Relaxed structures: TaMoRuCo4Rh

A uniaxial stress strained TaMoRuCo4Rh along [100]. Positive strain is tensile. Indices refer to the conventional cell of the ordered crystal (Amm2). The atoms and the rest of the lattice relaxed, so that the only stress is the imposed one.

TaMoRuCo4Rh (Amm2), -3% uniaxial strain along [100], relaxed in r2SCAN:
{"group": "Amm2", "cell": {"a": 4.053, "b": 5.3, "c": 9.107}, "sites": [["Co", "4d", 0, 0.2415, 0.0766], ["Co", "4e", 0.5, 0.2495, 0.92], ["Mo", "2a", 0, 0, 0.3419], ["Rh", "2a", 0, 0, 0.8406], ["Ru", "2b", 0.5, 0, 0.164], ["Ta", "2b", 0.5, 0, 0.6603]]}

TaMoRuCo4Rh (Amm2), -3% uniaxial strain along [100], relaxed in PBEsol:
{"group": "Amm2", "cell": {"a": 4.038, "b": 5.285, "c": 9.064}, "sites": [["Co", "4d", 0, 0.2416, 0.0773], ["Co", "4e", 0.5, 0.2495, 0.9196], ["Mo", "2a", 0, 0, 0.3414], ["Rh", "2a", 0, 0, 0.8409], ["Ru", "2b", 0.5, 0, 0.1634], ["Ta", "2b", 0.5, 0, 0.6606]]}

TaMoRuCo4Rh (Amm2), -3% uniaxial strain along [100], relaxed in HSE06:
{"group": "Amm2", "cell": {"a": 4.026, "b": 5.273, "c": 9.092}, "sites": [["Co", "4d", 0, 0.2402, 0.075], ["Co", "4e", 0.5, 0.2491, 0.4202], ["Mo", "2a", 0, 0, 0.3434], ["Rh", "2a", 0, 0, 0.8398], ["Ru", "2b", 0.5, 0, 0.1668], ["Ta", "2b", 0.5, 0, 0.6596]]}

TaMoRuCo4Rh (Amm2), -1.5% uniaxial strain along [100], relaxed in r2SCAN:
{"group": "Amm2", "cell": {"a": 4.115, "b": 5.275, "c": 9.07}, "sites": [["Co", "4d", 0, 0.2418, 0.077], ["Co", "4e", 0.5, 0.249, 0.92], ["Mo", "2a", 0, 0, 0.341], ["Rh", "2a", 0, 0, 0.8404], ["Ru", "2b", 0.5, 0, 0.1637], ["Ta", "2b", 0.5, 0, 0.6609]]}

TaMoRuCo4Rh (Amm2), -1.5% uniaxial strain along [100], relaxed in PBEsol:
{"group": "Amm2", "cell": {"a": 4.1, "b": 5.259, "c": 9.028}, "sites": [["Co", "4d", 0, 0.242, 0.0777], ["Co", "4e", 0.5, 0.2491, 0.9195], ["Mo", "2a", 0, 0, 0.3405], ["Rh", "2a", 0, 0, 0.8407], ["Ru", "2b", 0.5, 0, 0.1631], ["Ta", "2b", 0.5, 0, 0.6612]]}

TaMoRuCo4Rh (Amm2), -1.5% uniaxial strain along [100], relaxed in HSE06:
{"group": "Amm2", "cell": {"a": 4.088, "b": 5.247, "c": 9.053}, "sites": [["Co", "4d", 0, 0.2402, 0.0754], ["Co", "4e", 0.5, 0.2499, 0.9203], ["Mo", "2a", 0, 0, 0.3425], ["Rh", "2a", 0, 0, 0.8395], ["Ru", "2b", 0.5, 0, 0.1665], ["Ta", "2b", 0.5, 0, 0.6601]]}

TaMoRuCo4Rh (Amm2), +1.5% uniaxial strain along [100], relaxed in r2SCAN:
{"group": "Amm2", "cell": {"a": 4.241, "b": 5.232, "c": 9.006}, "sites": [["Co", "4d", 0, 0.2422, 0.0777], ["Co", "4e", 0.5, 0.2481, 0.9199], ["Mo", "2a", 0, 0, 0.3395], ["Rh", "2a", 0, 0, 0.8399], ["Ru", "2b", 0.5, 0, 0.1634], ["Ta", "2b", 0.5, 0, 0.6619]]}

TaMoRuCo4Rh (Amm2), +1.5% uniaxial strain along [100], relaxed in PBEsol:
{"group": "Amm2", "cell": {"a": 4.225, "b": 5.217, "c": 8.966}, "sites": [["Co", "4d", 0, 0.2423, 0.0785], ["Co", "4e", 0.5, 0.2483, 0.9194], ["Mo", "2a", 0, 0, 0.3391], ["Rh", "2a", 0, 0, 0.8402], ["Ru", "2b", 0.5, 0, 0.1628], ["Ta", "2b", 0.5, 0, 0.6621]]}

TaMoRuCo4Rh (Amm2), +1.5% uniaxial strain along [100], relaxed in HSE06:
{"group": "Amm2", "cell": {"a": 4.213, "b": 5.201, "c": 8.983}, "sites": [["Co", "4d", 0, 0.2404, 0.0762], ["Co", "4e", 0.5, 0.248, 0.9206], ["Mo", "2a", 0, 0, 0.3404], ["Rh", "2a", 0, 0, 0.8391], ["Ru", "2b", 0.5, 0, 0.1657], ["Ta", "2b", 0.5, 0, 0.6613]]}

TaMoRuCo4Rh (Amm2), +3% uniaxial strain along [100], relaxed in r2SCAN:
{"group": "Amm2", "cell": {"a": 4.303, "b": 5.214, "c": 8.979}, "sites": [["Co", "4d", 0, 0.2424, 0.078], ["Co", "4e", 0.5, 0.2477, 0.9199], ["Mo", "2a", 0, 0, 0.3389], ["Rh", "2a", 0, 0, 0.8397], ["Ru", "2b", 0.5, 0, 0.1633], ["Ta", "2b", 0.5, 0, 0.6624]]}

TaMoRuCo4Rh (Amm2), +3% uniaxial strain along [100], relaxed in PBEsol:
{"group": "Amm2", "cell": {"a": 4.287, "b": 5.199, "c": 8.939}, "sites": [["Co", "4d", 0, 0.2424, 0.0788], ["Co", "4e", 0.5, 0.248, 0.9193], ["Mo", "2a", 0, 0, 0.3385], ["Rh", "2a", 0, 0, 0.8399], ["Ru", "2b", 0.5, 0, 0.1628], ["Ta", "2b", 0.5, 0, 0.6625]]}

TaMoRuCo4Rh (Amm2), +3% uniaxial strain along [100], relaxed in HSE06:
{"group": "Amm2", "cell": {"a": 4.275, "b": 5.183, "c": 8.954}, "sites": [["Co", "4d", 0, 0.2405, 0.0766], ["Co", "4e", 0.5, 0.2471, 0.9207], ["Mo", "2a", 0, 0, 0.3395], ["Rh", "2a", 0, 0, 0.8388], ["Ru", "2b", 0.5, 0, 0.1654], ["Ta", "2b", 0.5, 0, 0.6618]]}

TaMoRuCo4Rh (Amm2), +3% uniaxial strain along [100], other dimensions held, relaxed in r2SCAN:
{"group": "Amm2", "cell": {"a": 4.303, "b": 5.253, "c": 9.037}, "sites": [["Co", "4d", 0, 0.2421, 0.0777], ["Co", "4e", 0.5, 0.2478, 0.92], ["Mo", "2a", 0, 0, 0.3391], ["Rh", "2a", 0, 0, 0.8397], ["Ru", "2b", 0.5, 0, 0.1634], ["Ta", "2b", 0.5, 0, 0.6623]]}

TaMoRuCo4Rh (Amm2), +3% uniaxial strain along [100], other dimensions held, relaxed in PBEsol:
{"group": "Amm2", "cell": {"a": 4.287, "b": 5.237, "c": 8.996}, "sites": [["Co", "4d", 0, 0.2422, 0.0785], ["Co", "4e", 0.5, 0.2481, 0.9194], ["Mo", "2a", 0, 0, 0.3388], ["Rh", "2a", 0, 0, 0.84], ["Ru", "2b", 0.5, 0, 0.1629], ["Ta", "2b", 0.5, 0, 0.6624]]}

TaMoRuCo4Rh (Amm2), +3% uniaxial strain along [100], other dimensions held, relaxed in HSE06:
{"group": "Amm2", "cell": {"a": 4.275, "b": 5.22, "c": 9.015}, "sites": [["Co", "4d", 0, 0.2402, 0.0761], ["Co", "4e", 0.5, 0.2475, 0.9208], ["Mo", "2a", 0, 0, 0.3399], ["Rh", "2a", 0, 0, 0.8388], ["Ru", "2b", 0.5, 0, 0.1659], ["Ta", "2b", 0.5, 0, 0.6616]]}
